Relaxed structures: NbIn

In NbIn, every Nb atom was replaced by Ti, Mo or Hf. Each began in the structure of NbIn, and the atoms and the lattice relaxed within its symmetry.

NbIn (P21/m), relaxed in r2SCAN (our DFT code):
{"group": "P2_1/m", "cell": {"a": 2.984, "b": 4.873, "c": 5.415, "beta": 94.61}, "sites": [["In", "2e", 0.4832, 0.75, 0.1509], ["Nb", "2e", 0.0758, 0.25, 0.3662]]}

NbIn (P21/m), relaxed in PBEsol (our DFT code):
{"group": "P2_1/m", "cell": {"a": 2.955, "b": 4.842, "c": 5.362, "beta": 94.62}, "sites": [["In", "2e", 0.4828, 0.75, 0.1508], ["Nb", "2e", 0.0758, 0.25, 0.3652]]}

NbIn (P21/m), relaxed in rMS-RPBEl (VASP):
{"group": "P2_1/m", "cell": {"a": 2.976, "b": 4.875, "c": 5.404, "beta": 94.55}, "sites": [["In", "2e", 0.4832, 0.75, 0.151], ["Nb", "2e", 0.0756, 0.25, 0.3656]]}

TiIn (P21/m), relaxed in r2SCAN (our DFT code):
{"group": "P2_1/m", "cell": {"a": 3.021, "b": 4.894, "c": 5.172, "beta": 90.0}, "sites": [["In", "2e", 0.5, 0.25, 0.1692], ["Ti", "2e", 0.0001, 0.75, 0.3509]]}

TiIn (started in P21/m), relaxed in PBEsol (our DFT code) (doubtful: it relaxed to a cell whose proportions differ from the given one's by over 8%):
{"group": "Pmma", "cell": {"a": 4.851, "b": 2.996, "c": 5.125}, "sites": [["In", "2f", 0.25, 0.5, 0.1678], ["Ti", "2e", 0.25, 0, 0.6478]]}

TiIn (P21/m), relaxed in rMS-RPBEl (VASP):
{"group": "P2_1/m", "cell": {"a": 3.043, "b": 4.904, "c": 5.167, "beta": 90.0}, "sites": [["In", "2e", 0.5, 0.25, 0.1715], ["Ti", "2e", 0.0002, 0.75, 0.3458]]}

MoIn (P21/m), unstable to distortion according to a learned potential, relaxed in r2SCAN (our DFT code):
{"group": "P2_1/m", "cell": {"a": 2.996, "b": 4.331, "c": 5.864, "beta": 102.24}, "sites": [["In", "2e", 0.2143, 0.75, 0.8593], ["Mo", "2e", 0.3351, 0.75, 0.3951]]}

MoIn (P21/m), unstable to distortion according to a learned potential, relaxed in PBEsol (our DFT code):
{"group": "P2_1/m", "cell": {"a": 2.977, "b": 4.244, "c": 5.883, "beta": 100.94}, "sites": [["In", "2e", 0.2204, 0.75, 0.8592], ["Mo", "2e", 0.3322, 0.75, 0.3951]]}

MoIn (P21/m), unstable to distortion according to a learned potential, relaxed in rMS-RPBEl (VASP):
{"group": "P2_1/m", "cell": {"a": 2.985, "b": 4.332, "c": 5.867, "beta": 101.83}, "sites": [["In", "2e", 0.2098, 0.75, 0.8589], ["Mo", "2e", 0.3347, 0.75, 0.3949]]}

HfIn (P21/m), relaxed in r2SCAN (our DFT code):
{"group": "P2_1/m", "cell": {"a": 3.116, "b": 5.187, "c": 5.35, "beta": 90.02}, "sites": [["Hf", "2e", 0.0007, 0.75, 0.3408], ["In", "2e", 0.4997, 0.25, 0.1679]]}

HfIn (started in P21/m), relaxed in PBEsol (our DFT code) (doubtful: it relaxed to a cell whose proportions differ from the given one's by over 8%):
{"group": "Pmma", "cell": {"a": 5.139, "b": 3.094, "c": 5.306}, "sites": [["Hf", "2e", 0.25, 0, 0.6591], ["In", "2f", 0.25, 0.5, 0.1675]]}

HfIn (P21/m), relaxed in rMS-RPBEl (VASP):
{"group": "P2_1/m", "cell": {"a": 3.12, "b": 5.171, "c": 5.346, "beta": 90.01}, "sites": [["Hf", "2e", 0.0001, 0.75, 0.3405], ["In", "2e", 0.4999, 0.75, 0.8313]]}

HfIn (P21/m), held on the lattice of NbIn, relaxed in r2SCAN (our DFT code):
{"group": "P2_1/m", "cell": {"a": 2.984, "b": 4.874, "c": 5.416, "beta": 94.61}, "sites": [["Hf", "2e", 0.07, 0.25, 0.3369], ["In", "2e", 0.4971, 0.75, 0.166]]}

HfIn (P21/m), held on the lattice of NbIn, relaxed in PBEsol (our DFT code):
{"group": "P2_1/m", "cell": {"a": 2.955, "b": 4.842, "c": 5.362, "beta": 94.63}, "sites": [["Hf", "2e", 0.0654, 0.25, 0.3385], ["In", "2e", 0.4947, 0.75, 0.1646]]}

HfIn (P21/m), held on the lattice of NbIn, relaxed in rMS-RPBEl (VASP):
{"group": "P2_1/m", "cell": {"a": 2.974, "b": 4.876, "c": 5.401, "beta": 94.55}, "sites": [["Hf", "2e", 0.0631, 0.25, 0.3399], ["In", "2e", 0.49, 0.75, 0.1636]]}
